Relaxed structures: Ta2O5

Films of Ta2O5 with (100) faces were cut to different thicknesses. Each has the bulk's composition, and bare surfaces. The in-plane lattice was held at the bulk's, and all atoms relaxed.

The (100) surface of Ta2O5 (Pmmn), 3.8 Å film, relaxed in PBEsol (VASP):
14
Lattice="13.0153 0 0 0 3.8667 0 0 0 14.9226" pbc="T T F"
O 4.594 1.933 6.34
O 8.421 1.933 6.34
O 2.55 0 6.394
O 10.465 0 6.394
Ta 4.594 3.866 6.822
Ta 8.421 3.866 6.822
O 6.508 0 6.986
O 0 0 7.936
Ta 1.913 0 8.101
Ta 11.102 0 8.101
O 3.957 3.866 8.528
O 9.058 3.866 8.528
O 1.914 1.933 8.583
O 11.101 1.933 8.583

The (100) surface of Ta2O5 (Pmmn), 5.8 Å film, relaxed in PBEsol (VASP):
21
Lattice="13.0153 0 0 0 3.8667 0 0 0 16.8451" pbc="T T F"
O 6.508 0.02 5.821
O 4.65 1.921 6.227
O 8.365 1.921 6.227
Ta 4.736 3.801 6.584
Ta 8.28 3.801 6.584
O 2.814 0.029 6.746
O 10.202 0.029 6.746
O 0 0.032 8.423
Ta 1.884 0.044 8.423
Ta 11.131 0.044 8.423
O 1.946 1.969 8.423
O 11.069 1.969 8.423
O 5.15 3.803 8.423
O 7.866 3.803 8.423
O 2.814 0.029 10.099
O 10.202 0.029 10.099
Ta 4.736 3.801 10.261
Ta 8.28 3.801 10.261
O 4.65 1.921 10.618
O 8.365 1.921 10.618
O 6.508 0.02 11.024

The (100) surface of Ta2O5 (Pmmn), 7.7 Å film, relaxed in PBEsol (VASP):
28
Lattice="13.0153 0 0 0 3.8667 0 0 0 18.7677" pbc="T T F"
O 4.588 1.938 6.226
O 8.428 1.938 6.226
O 2.603 0.013 6.461
O 10.413 0.013 6.461
O 6.508 0.014 6.628
Ta 4.58 3.856 6.685
Ta 8.435 3.856 6.685
O 0 0.009 8.02
Ta 1.889 0.013 8.196
Ta 11.126 0.013 8.196
O 1.968 1.943 8.417
O 11.047 1.943 8.417
O 4.207 3.859 8.498
O 8.808 3.859 8.498
O 2.301 0.007 10.27
O 10.715 0.007 10.27
O 4.54 1.924 10.35
O 8.476 1.924 10.35
Ta 4.619 3.854 10.572
Ta 8.397 3.854 10.572
O 6.508 3.858 10.748
Ta 1.927 0.011 12.083
Ta 11.088 0.011 12.083
O 0 3.853 12.14
O 3.905 3.853 12.306
O 9.11 3.853 12.306
O 1.92 1.928 12.542
O 11.095 1.928 12.542

The (100) surface of Ta2O5 (Pmmn), 9.6 Å film, relaxed in PBEsol (VASP):
35
Lattice="13.0153 0 0 0 3.8667 0 0 0 20.6902" pbc="T T F"
O 4.541 1.942 6.041
O 8.474 1.942 6.041
O 6.508 0.016 6.452
Ta 4.553 3.855 6.529
Ta 8.463 3.855 6.529
O 2.573 0.017 6.574
O 10.442 0.017 6.574
O 0 0.013 8.315
Ta 1.904 0.018 8.362
Ta 11.111 0.018 8.362
O 4.357 3.853 8.376
O 8.659 3.853 8.376
O 2.029 1.946 8.487
O 10.987 1.946 8.487
O 2.517 0.001 10.345
O 10.498 0.001 10.345
O 4.57 1.895 10.345
O 8.446 1.895 10.345
Ta 4.612 3.777 10.345
O 6.508 3.847 10.345
Ta 8.403 3.777 10.345
O 2.029 1.946 12.203
O 10.987 1.946 12.203
Ta 1.904 0.018 12.329
Ta 11.111 0.018 12.329
O 4.357 3.853 12.314
O 8.659 3.853 12.314
O 0 0.013 12.375
O 2.573 0.017 14.116
O 10.442 0.017 14.116
O 6.508 0.016 14.238
Ta 4.553 3.855 14.161
Ta 8.463 3.855 14.161
O 4.541 1.942 14.65
O 8.474 1.942 14.65
